Relaxed structures from a DFT study of interstitial B in PbZrO3 (Pbam)

They can include metastable forms and reference structures, such as a clean host or a free molecule. Learned potentials proposed many of the starting structures, and made any amorphous part.

A periodic cell (1 B, 48 O, 16 Pb and 16 Zr atoms, charge +1), relaxed in HSE06:
81
Lattice="-5.9157 0 8.2202 5.9157 0 8.2202 0 11.8259 0" pbc="T T T"
O -0.04 2.961 1.636
Zr -1.416 7.359 2.041
O -0.242 9.058 2.027
Zr -1.48 1.468 2.118
Zr 1.447 4.354 2.178
O 0.141 0.168 2.274
O -0.119 5.83 2.325
Pb 1.222 1.286 4.122
O -1.192 1.858 4.127
Pb -1.196 10.088 4.115
O 1.439 10.227 4.055
O 1.116 4.027 4.219
Pb -1.31 4.618 4.205
Pb 1.859 7.355 4.161
O -1.691 7.69 4.158
O -3.036 5.869 5.836
O 2.884 5.927 5.8
O 0.102 0.155 5.936
O -0.135 5.843 6.041
O -0.234 9.127 6.025
Zr -1.606 1.392 6.075
O -3.006 2.913 6.121
Zr 1.524 10.331 6.108
O -2.876 11.73 6.114
Zr 1.532 4.463 6.248
O 2.757 8.707 6.238
Zr -4.384 10.327 6.209
O 2.979 11.823 6.171
Zr -1.461 7.4 6.279
O 2.981 2.962 6.456
O -3.114 8.737 6.485
O 0.017 2.97 6.968
O 4.534 1.147 8.217
Pb 1.968 1.164 8.214
Pb -4.752 1.572 8.232
O -1.368 1.582 8.22
B -0.449 2.628 8.22
Pb 4.478 4.239 8.217
O -4.349 4.633 8.218
Pb -2.042 4.887 8.223
O 1.726 4.945 8.218
O 4.256 7.217 8.219
Pb -4.142 7.275 8.215
Pb 1.736 7.461 8.216
O -0.789 7.876 8.218
Pb -1.137 10.145 8.215
Pb 4.685 10.28 8.223
O 1.257 10.421 8.217
O -4.841 10.616 8.218
O 0.014 2.97 9.473
O 2.98 2.963 9.98
O -3.117 8.735 9.952
Zr 1.532 4.463 10.188
Zr -1.459 7.403 10.16
O 2.756 8.707 10.193
Zr -4.384 10.325 10.228
O -3.019 2.902 10.31
Zr 1.524 10.329 10.328
O -2.872 11.725 10.326
O 2.979 11.822 10.262
Zr -1.608 1.392 10.364
O -0.133 5.846 10.393
O -0.233 9.125 10.413
O 0.1 0.152 10.509
O -3.033 5.864 10.595
O 2.886 5.926 10.639
O 1.116 4.031 12.217
Pb -1.306 4.62 12.234
Pb 1.222 1.284 12.313
O -1.193 1.864 12.309
Pb 1.855 7.352 12.278
O -1.69 7.685 12.279
Pb -1.191 10.094 12.325
O 1.448 10.22 12.381
O 0.134 0.156 14.146
O -0.12 5.829 14.112
Zr -1.475 1.468 14.319
Zr 1.449 4.351 14.26
Zr -1.414 7.359 14.396
O -0.239 9.054 14.409
O -0.037 2.958 14.799

A periodic cell (1 B, 48 O, 16 Pb and 16 Zr atoms, charge +3), relaxed in DD-RSH-CAM:
81
Lattice="-5.9157 0 8.2202 5.9157 0 8.2202 0 11.8259 0" pbc="T T T"
O 0.167 2.806 1.853
O -0.247 9.051 1.968
Zr -1.501 1.489 2.092
Zr 1.356 4.454 2.117
Zr -1.416 7.329 2.066
O 0 5.928 2.16
O 0.01 0.029 2.388
Pb 1.13 1.338 4.038
Pb -1.129 10.194 3.954
O -1.251 1.837 4.132
Pb 1.873 7.42 4.11
O -1.636 7.696 4.134
O 1.285 10.093 4.093
O 1.548 4.159 4.177
Pb -1.892 4.362 4.263
O 0.023 0.096 5.896
O -2.961 5.878 5.918
O 2.927 5.968 5.854
O -3.006 0.028 6.06
Zr -1.605 1.385 6.083
O -0.02 5.903 6.124
Zr 1.508 10.321 6.115
O 2.943 0.016 6.188
O -2.769 3.092 6.168
Zr 1.488 4.536 6.213
Zr -1.4 7.366 6.157
O 2.765 8.758 6.249
Zr -4.379 10.352 6.188
O 3.105 3.061 6.395
O -3.163 8.739 6.354
O -0.197 9.016 6.394
O 0.121 2.992 6.984
Pb 1.974 1.024 8.219
O 4.601 1.297 8.219
O -1.221 1.555 8.218
Pb -4.754 1.737 8.218
B -0.26 2.57 8.218
Pb 4.166 4.265 8.218
O -4.269 4.488 8.218
Pb -2.002 4.669 8.21
O 1.93 4.918 8.219
O -1.813 7.183 8.218
O 4.186 7.303 8.219
Pb 1.827 7.462 8.219
Pb -4.128 7.583 8.219
Pb 4.72 10.144 8.221
Pb -1.089 10.2 8.221
O -4.762 10.439 8.218
O 1.249 10.574 8.218
O 0.121 2.992 9.453
O 3.106 3.063 10.042
O -0.196 9.015 10.041
O -3.16 8.742 10.08
O 2.942 0.018 10.249
Zr 1.487 4.537 10.223
O 2.768 8.76 10.184
Zr -4.379 10.352 10.25
O -2.769 3.092 10.272
O -0.022 5.901 10.314
Zr -1.402 7.364 10.28
Zr 1.508 10.319 10.322
O -3.006 0.029 10.376
Zr -1.605 1.385 10.353
O 0.024 0.098 10.538
O -2.963 5.88 10.521
O 2.927 5.969 10.584
Pb -1.891 4.361 12.166
O -1.25 1.835 12.305
O 1.549 4.158 12.259
Pb 1.873 7.419 12.335
O -1.635 7.695 12.303
O 1.284 10.093 12.343
Pb 1.13 1.33 12.394
Pb -1.132 10.188 12.488
O 0.011 0.028 14.048
Zr -1.501 1.489 14.344
Zr 1.355 4.452 14.317
O 0.004 5.931 14.276
Zr -1.416 7.328 14.373
O -0.248 9.052 14.468
O 0.165 2.807 14.586

A periodic cell (1 B, 48 O, 16 Pb and 16 Zr atoms, charge +2, net moment 1 μB), relaxed in DD-RSH-CAM:
81
Lattice="-5.9157 0 8.2202 5.9157 0 8.2202 0 11.8259 0" pbc="T T T"
O 0.236 2.776 2.018
O -0.264 9.047 1.95
O -0.045 5.895 2.108
Zr -1.423 7.314 2.057
Zr 1.37 4.481 2.156
O -0.004 0.007 2.367
Pb 1.167 1.43 3.89
Pb -1.161 10.176 3.921
O -1.26 1.775 4.118
O -1.661 7.704 4.112
O 1.22 10.021 4.06
O 1.568 4.235 4.196
Pb -1.909 4.327 4.283
Pb 1.858 7.459 4.301
O 3.068 11.661 5.806
O -2.965 5.862 5.913
O 2.903 5.984 5.944
O 0.056 0.087 5.984
O -2.808 3.029 6.043
O -3.014 0.041 6.095
Zr -1.577 1.37 6.088
O -0.019 5.927 6.099
Zr 1.487 10.354 6.067
Zr 4.347 1.414 6.225
Zr 1.442 4.56 6.25
Zr -1.438 7.371 6.161
O 2.724 8.715 6.151
Zr -4.373 10.346 6.179
O 3.19 3.139 6.254
O -3.158 8.74 6.362
O -0.189 8.99 6.355
O 0.109 2.99 6.994
Pb 1.897 1.027 8.216
O 4.853 1.465 8.234
O -1.286 1.591 8.227
Pb -4.669 1.813 8.24
B -0.259 2.531 8.234
O -4.311 4.33 8.216
Pb 4.158 4.265 8.233
O 1.928 4.843 8.223
O -1.771 7.234 8.204
O 4.185 7.396 8.215
Pb 4.723 10.103 8.242
Pb -1.058 10.193 8.234
O -4.76 10.393 8.222
O 1.34 10.527 8.174
Pb 1.798 7.54 8.26
Pb -4.083 7.599 8.282
Pb -1.966 4.709 8.457
O 0.047 3.031 9.481
O 3.113 3.059 10.033
O -3.11 8.795 10.049
O -0.123 8.953 9.974
O 2.943 0.035 10.182
Zr 1.459 4.541 10.223
O -0.023 5.919 10.243
O 2.739 8.759 10.205
Zr -4.384 10.364 10.246
Zr 4.41 1.479 10.293
O -2.786 3.089 10.333
O -2.97 5.883 10.262
Zr -1.408 7.397 10.308
O -3.062 0.078 10.435
Zr -1.585 1.379 10.374
Zr 1.471 10.386 10.354
O -0.085 11.802 10.437
O 2.901 5.987 10.533
O 1.53 4.159 12.246
Pb 1.862 7.513 12.235
O -1.257 1.817 12.327
O -1.672 7.593 12.307
O 1.379 10.088 12.349
Pb -1.882 4.204 12.379
Pb 1.167 1.548 12.634
Pb -1.237 10.34 12.609
O -0.023 11.811 14.076
O -0.049 5.868 14.323
O 0.246 2.745 14.428
Zr 1.395 4.488 14.354
Zr -1.403 7.322 14.372
O -0.261 9.046 14.456

A periodic cell (1 B, 48 O, 16 Pb and 16 Zr atoms, charge +1), relaxed in DD-RSH-CAM:
81
Lattice="-5.9157 0 8.2202 5.9157 0 8.2202 0 11.8259 0" pbc="T T T"
B 0.075 1.556 1.016
O 0.057 2.774 1.815
O -0.126 9.013 1.831
O -0.055 0.383 1.93
O -0.058 5.828 1.964
Zr 1.406 4.415 2.055
Zr -1.376 7.369 2.08
O 1.367 10.332 4.049
O 1.667 4.177 4.065
O -1.683 7.5 4.068
O -1.358 1.696 4.182
Pb 1.081 1.532 4.335
Pb -1.818 4.381 4.422
Pb 1.828 7.542 4.385
Pb -1.17 10.29 4.419
O -2.768 11.558 5.783
O 0.006 0 5.904
O -2.949 5.912 5.942
O 2.924 5.922 5.918
O -0.026 5.877 6.044
O -3.174 8.672 6.117
O 2.752 8.768 6.086
O -0.183 9 6.068
Zr -4.343 10.338 6.134
O 2.994 0.04 6.191
O 0.242 2.762 6.175
O 3.188 3.081 6.177
O -2.689 3.164 6.156
Zr 1.401 4.47 6.189
Zr -1.405 7.359 6.193
Zr 1.561 10.424 6.215
Zr -1.601 1.39 6.267
Zr 4.431 1.456 6.292
Pb -3.932 1.28 8.093
O -4.654 10.53 8.145
O -1.01 1.419 8.24
Pb 1.208 1.756 8.232
O 1.608 4.31 8.2
O -4.202 4.527 8.182
O -1.734 7.325 8.192
O 4.22 7.517 8.19
Pb 4.798 10.093 8.24
O 1.226 10.401 8.216
O 4.758 1.549 8.391
Pb -1.856 4.381 8.375
Pb -4.061 7.397 8.42
Pb 1.803 7.417 8.531
Pb -1.154 10.283 8.505
Pb 4.132 4.358 8.562
O -3.02 0.081 10.03
O -2.845 2.98 9.972
O 2.946 5.921 10.045
O -3.107 8.844 10.083
O -0.166 8.883 10.052
O 3.069 3.123 10.19
O -3.022 5.907 10.192
O -0.014 5.923 10.237
O 2.757 8.706 10.174
Zr -1.484 1.441 10.334
O 0.169 2.809 10.255
Zr 1.361 4.467 10.331
Zr -1.436 7.324 10.319
Zr 1.474 10.302 10.308
Zr -4.371 10.378 10.27
O -0.188 11.625 10.392
O 2.78 11.799 10.444
Zr 4.036 1.423 10.532
O 1.688 4.328 12.318
O -1.686 7.593 12.313
O 1.181 9.998 12.324
O -1.351 1.631 12.357
Pb 1.038 1.633 12.52
Pb 1.852 7.476 12.515
Pb -1.149 10.291 12.518
Pb -1.838 4.281 12.637
O 0.055 0.041 14.116
O 0.176 2.86 14.277
O -0.025 5.923 14.292
Zr 1.389 4.495 14.414
Zr -1.422 7.355 14.407
O -0.237 9.04 14.458

A periodic cell (1 B, 48 O, 16 Pb and 16 Zr atoms, net moment 1 μB), relaxed in DD-RSH-CAM:
81
Lattice="-5.9157 0 8.2202 5.9157 0 8.2202 0 11.8259 0" pbc="T T T"
B 0.131 1.542 0.98
O 0.112 2.732 1.829
O 0.009 0.336 1.853
O -0.176 9.002 1.915
Zr 1.37 4.482 2.019
O -0.104 5.827 2
Zr -1.414 7.375 2.1
O 1.6 4.151 4.085
O -1.714 7.532 4.097
O 1.375 10.266 4.066
O -1.287 1.679 4.158
Pb 1.12 1.646 4.32
Pb 1.835 7.677 4.261
Pb -1.793 4.435 4.431
Pb -1.157 10.231 4.38
O -2.625 11.488 5.702
O -2.967 5.903 5.932
O 0.057 0.018 5.981
O -2.641 3.19 6.112
O -0.103 5.813 6.067
O 2.873 5.952 6.054
O 2.774 8.798 6.08
O -0.202 8.986 6.103
O 3.038 0.014 6.191
Zr -1.557 1.375 6.225
O 0.245 2.76 6.164
O 3.136 3.03 6.237
Zr 1.441 4.496 6.173
Zr -1.415 7.345 6.206
O -3.216 8.673 6.172
Zr -4.319 10.495 6.169
Zr 1.578 10.456 6.224
Zr 4.435 1.508 6.26
Pb -3.984 1.324 7.885
O -1.037 1.556 8.24
Pb 1.217 1.786 8.206
O 1.575 4.267 8.218
O -4.179 4.503 8.214
O -1.774 7.379 8.207
O 4.198 7.566 8.207
Pb -4.145 7.7 8.229
Pb 4.784 10.04 8.224
O -4.637 10.133 8.179
O 1.268 10.298 8.226
Pb -1.856 4.207 8.286
O 4.77 1.58 8.393
Pb 4.054 4.319 8.495
Pb 1.803 7.514 8.475
Pb -1.099 10.211 8.483
O -3.004 0.043 10.026
O 2.907 5.925 10.052
O -0.157 8.863 10.076
O 3.067 3.1 10.2
O 2.74 8.705 10.199
O -3.15 8.807 10.182
Zr -1.506 1.398 10.3
O 0.206 2.789 10.316
O -2.708 3.111 10.267
Zr 1.361 4.506 10.331
O -0.094 5.864 10.287
Zr -1.488 7.317 10.3
Zr 1.477 10.329 10.348
Zr -4.381 10.411 10.277
O -0.137 11.656 10.302
O -3.006 5.849 10.436
O 2.837 11.786 10.426
Zr 4.086 1.426 10.502
Pb -1.932 4.293 12.172
O 1.624 4.276 12.336
O -1.705 7.547 12.327
O -1.305 1.627 12.352
Pb 1.056 1.769 12.405
O 1.244 10.04 12.353
Pb 1.795 7.589 12.557
Pb -1.166 10.297 12.661
O -0.032 11.757 14.134
O 0.267 2.783 14.36
Zr 1.376 4.516 14.424
O 0.003 5.947 14.379
Zr -1.461 7.311 14.392
O -0.254 8.998 14.415

A periodic cell (1 B, 48 O, 16 Pb and 16 Zr atoms, charge -1), relaxed in DD-RSH-CAM:
81
Lattice="-5.9157 0 8.2202 5.9157 0 8.2202 0 11.8259 0" pbc="T T T"
B -0.113 0.24 0.28
O 0.006 0.011 1.698
O -0.141 8.974 1.78
Zr 1.33 4.497 2.027
O -0.107 5.869 1.998
Zr -1.388 7.447 2.086
O 0.143 2.846 2.155
O -1.228 1.38 4.122
Pb 1.173 1.806 4.129
O 1.672 4.234 4.09
O -1.655 7.477 4.095
O 1.163 10.242 4.091
Pb 1.836 7.656 4.2
Pb -1.837 4.527 4.43
Pb -1.153 10.383 4.463
O -2.65 3.164 6.03
O 2.737 8.752 5.995
Zr 4.405 1.515 6.125
O 0.242 2.763 6.089
O -0.105 5.828 6.101
O -2.944 5.86 6.071
O 2.897 5.903 6.107
O -3.206 8.707 6.098
O -0.119 11.674 6.088
O 3.014 11.821 6.108
O -3.085 0.122 6.239
Zr -1.488 1.493 6.234
O 3.126 3.02 6.154
Zr 1.434 4.518 6.185
Zr -1.449 7.356 6.175
O -0.227 8.99 6.205
Zr 1.592 10.438 6.204
Zr -4.593 10.51 6.388
Pb -4.104 1.53 7.963
Pb -4.143 7.69 8.128
Pb 4.51 10.072 8.075
O 4.713 1.171 8.248
O -0.996 1.47 8.242
O 1.597 4.264 8.204
O -4.233 4.428 8.222
O 4.146 7.244 8.222
O -1.759 7.524 8.224
Pb -1.12 10.139 8.228
O 1.249 10.345 8.247
Pb 1.297 1.845 8.275
O -3.999 9.968 8.278
Pb -1.909 4.441 8.432
Pb 4.09 4.612 8.495
Pb 1.796 7.491 8.511
O 3.119 3.059 10.148
O 2.921 5.88 10.074
Zr -1.517 1.445 10.249
O 0.228 2.803 10.226
O -0.029 5.899 10.172
O -0.178 8.957 10.172
O -2.721 3.107 10.269
Zr 1.379 4.486 10.345
O -2.902 5.796 10.273
Zr -1.45 7.359 10.317
O 2.713 8.67 10.287
Zr -4.339 10.34 10.266
Zr 1.579 10.427 10.313
O -2.941 11.825 10.288
O 2.93 0.039 10.393
Zr 4.35 1.532 10.369
O -3.145 8.701 10.5
O -0.02 11.771 10.595
Pb -1.896 4.298 12.227
Pb -1.08 10.369 12.248
Pb 1.126 1.526 12.348
O -1.313 1.793 12.293
O 1.629 4.356 12.339
O -1.629 7.364 12.349
O 1.301 10.047 12.366
Pb 1.761 7.762 12.478
O -0.054 11.824 13.78
Zr 1.364 4.475 14.4
O -0.037 5.873 14.418
Zr -1.461 7.295 14.392
O 0.319 2.7 14.464
O -0.176 8.928 14.586

A periodic cell (1 B, 48 O, 16 Pb and 16 Zr atoms, charge +2, net moment 1 μB), relaxed in DD-RSH-CAM:
81
Lattice="-5.9157 0 8.2202 5.9157 0 8.2202 0 11.8259 0" pbc="T T T"
O 0.24 2.769 2.024
O -0.271 9.047 1.952
Zr 1.372 4.486 2.148
O -0.049 5.892 2.1
Zr -1.425 7.311 2.056
O -0.013 0.002 2.363
Pb 1.178 1.461 3.859
Pb -1.162 10.187 3.904
O -1.262 1.775 4.119
O -1.664 7.692 4.113
O 1.212 10.02 4.06
O 1.555 4.233 4.196
Pb -1.912 4.314 4.278
Pb 1.853 7.458 4.294
O 3.065 11.661 5.817
O -2.963 5.852 5.949
O 2.896 5.986 5.948
O 0.04 0.074 6.011
O -2.81 3.029 6.046
O -3.018 0.043 6.093
Zr -1.577 1.369 6.088
O -0.023 5.925 6.116
Zr 1.486 10.357 6.065
Zr 4.341 1.416 6.225
Zr 1.441 4.559 6.248
Zr -1.441 7.372 6.155
O 2.726 8.719 6.153
Zr -4.375 10.35 6.178
O 3.181 3.136 6.254
O -3.157 8.745 6.365
O -0.188 8.981 6.371
O 0.103 2.991 6.996
Pb 1.884 1.026 8.213
O 4.846 1.478 8.235
O -1.303 1.603 8.231
Pb -4.67 1.811 8.23
B -0.266 2.533 8.24
O -4.313 4.324 8.218
Pb 4.152 4.262 8.229
O 1.922 4.841 8.223
O -1.781 7.226 8.207
O 4.181 7.41 8.215
Pb 1.792 7.537 8.248
Pb 4.721 10.099 8.235
Pb -1.063 10.194 8.219
O -4.761 10.384 8.221
O 1.339 10.524 8.178
Pb -4.092 7.609 8.264
Pb -1.973 4.727 8.4
O 0.041 3.034 9.486
O 3.112 3.061 10.041
O -0.133 8.955 9.975
O -3.12 8.788 10.053
O 2.938 0.035 10.19
Zr 1.455 4.545 10.219
O -0.02 5.927 10.245
O 2.735 8.761 10.222
Zr -4.386 10.362 10.244
Zr 4.405 1.477 10.291
O -2.968 5.873 10.276
Zr -1.414 7.396 10.306
Zr 1.463 10.386 10.349
O -3.067 0.076 10.435
Zr -1.592 1.379 10.375
O -2.807 3.069 10.362
O -0.088 11.806 10.442
O 2.897 5.99 10.524
O 1.534 4.17 12.248
Pb 1.855 7.521 12.207
O -1.255 1.812 12.33
O -1.675 7.596 12.307
Pb -1.89 4.204 12.36
O 1.361 10.088 12.35
Pb 1.16 1.539 12.633
Pb -1.237 10.335 12.608
O -0.025 11.813 14.081
Zr 1.388 4.491 14.349
O -0.054 5.869 14.331
O 0.244 2.745 14.429
Zr -1.41 7.319 14.369
O -0.265 9.045 14.458

A periodic cell (1 B, 48 O, 16 Pb and 16 Zr atoms, charge +1), relaxed in DD-RSH-CAM:
81
Lattice="-5.9157 0 8.2202 5.9157 0 8.2202 0 11.8259 0" pbc="T T T"
O -0.031 2.958 1.64
Zr -1.408 7.353 2.043
O -0.233 9.051 2.036
Zr -1.492 1.47 2.124
O 0.093 0.155 2.236
Zr 1.467 4.354 2.182
O -0.142 5.813 2.312
Pb 1.166 1.19 4.134
O -1.214 1.823 4.135
Pb -1.155 10.064 4.122
O 1.373 10.314 4.056
O 1.118 4.103 4.218
Pb -1.23 4.643 4.195
Pb 1.9 7.332 4.181
O -1.67 7.641 4.155
O 0.062 0.138 5.933
O -3.057 5.885 5.857
O 2.854 5.978 5.862
O -0.146 5.845 6.044
O -0.215 9.109 6.023
Zr -1.626 1.391 6.085
Zr 1.53 10.315 6.116
O -2.915 11.757 6.123
O 2.938 0.025 6.181
O -3.011 2.92 6.171
O 2.776 8.741 6.186
Zr -4.375 10.324 6.212
Zr 1.55 4.45 6.26
Zr -1.455 7.391 6.282
O 2.992 2.998 6.427
O -3.098 8.759 6.438
O 0.033 2.979 6.978
Pb 1.998 1.109 8.215
O 4.45 1.264 8.218
Pb -4.755 1.605 8.231
O -1.331 1.572 8.219
B -0.395 2.613 8.22
Pb 4.509 4.163 8.219
O -4.338 4.64 8.217
Pb -2.041 4.857 8.225
O 1.701 4.96 8.219
Pb -4.122 7.254 8.215
O 4.239 7.325 8.219
Pb 1.756 7.397 8.217
O -0.805 7.871 8.219
Pb -1.108 10.132 8.216
Pb 4.736 10.185 8.223
O 1.267 10.428 8.217
O -4.829 10.551 8.218
O 0.031 2.978 9.462
O 2.994 3 10.009
O -3.1 8.758 9.997
Zr 1.55 4.451 10.177
Zr -1.453 7.395 10.158
O 2.779 8.743 10.245
Zr -4.375 10.323 10.225
O 2.937 0.026 10.254
O -3.019 2.913 10.26
Zr 1.531 10.312 10.32
O -2.914 11.755 10.315
Zr -1.627 1.391 10.353
O -0.147 5.846 10.391
O -0.213 9.107 10.415
O 0.059 0.135 10.508
O -3.053 5.88 10.569
O 2.854 5.979 10.577
O 1.117 4.107 12.218
Pb -1.228 4.645 12.242
Pb 1.168 1.187 12.302
O -1.215 1.825 12.3
Pb 1.897 7.322 12.265
O -1.67 7.636 12.282
Pb -1.149 10.071 12.318
O 1.378 10.313 12.38
O -0.141 5.814 14.124
O 0.088 0.148 14.19
Zr -1.488 1.471 14.312
Zr 1.469 4.349 14.255
Zr -1.405 7.353 14.395
O -0.23 9.049 14.398
O -0.029 2.957 14.795

A periodic cell (48 O, 16 Pb and 16 Zr atoms), relaxed in DD-RSH-CAM:
80
Lattice="-5.9157 0 8.2202 5.9157 0 8.2202 0 11.8259 0" pbc="T T T"
O 0.195 2.846 1.944
O 0.019 0.007 1.981
O -0.046 5.893 1.98
O -0.188 8.972 1.958
Zr 1.382 4.515 2.076
Zr -1.42 7.353 2.08
O -1.258 1.638 4.077
O 1.684 4.292 4.078
O -1.731 7.506 4.077
O 1.305 10.154 4.064
Pb 1.106 1.654 4.278
Pb 1.819 7.69 4.26
Pb -1.068 10.232 4.293
Pb -1.81 4.302 4.407
O -0.004 11.793 5.912
O -2.783 3.041 6.04
O 3.139 3.046 6.036
O -2.941 5.865 5.997
O 2.797 8.792 6.022
O -0.15 8.947 6.018
O -2.965 0.007 6.079
O 0.208 2.814 6.077
O -0.05 5.863 6.069
O 2.927 5.93 6.124
O -3.176 8.711 6.117
O 2.992 11.801 6.062
Zr -1.535 1.427 6.186
Zr 4.372 1.43 6.192
Zr 1.428 4.521 6.169
Zr -1.403 7.343 6.183
Zr -4.356 10.411 6.177
Zr 1.55 10.411 6.205
O -1.237 1.543 8.191
O 4.661 1.575 8.188
O -4.239 4.242 8.203
O 1.649 4.209 8.179
O -1.694 7.482 8.183
O 4.236 7.615 8.191
O -4.641 10.187 8.186
O 1.292 10.236 8.199
Pb 1.158 1.781 8.329
Pb 4.777 10.059 8.338
Pb -4.79 1.731 8.381
Pb -4.055 7.629 8.353
Pb 4.068 4.313 8.468
Pb -1.832 4.372 8.497
Pb 1.806 7.531 8.458
Pb -1.102 10.242 8.521
O 2.939 5.905 9.997
O -2.939 5.864 10.067
O -0.154 8.928 10.137
O 0.198 2.823 10.154
O -2.736 3.085 10.221
O 3.137 3.07 10.155
O -0.014 5.887 10.162
O -3.138 8.743 10.176
O 2.748 8.719 10.19
O -0.046 11.735 10.178
O -2.926 11.811 10.19
Zr -1.515 1.413 10.28
Zr 4.373 1.411 10.291
Zr 1.411 4.475 10.313
Zr -1.418 7.339 10.302
Zr -4.378 10.444 10.273
Zr 1.563 10.412 10.311
O 2.957 11.825 10.271
O -1.258 1.685 12.299
O 1.649 4.288 12.31
O -1.69 7.49 12.305
O 1.308 10.111 12.318
Pb -1.849 4.148 12.42
Pb 1.822 7.617 12.511
Pb 1.153 1.663 12.566
Pb -1.147 10.229 12.613
O -0.001 11.8 14.13
O 0.225 2.799 14.338
O -0.222 9.006 14.336
Zr 1.407 4.508 14.414
O 0.011 5.924 14.366
Zr -1.44 7.299 14.391
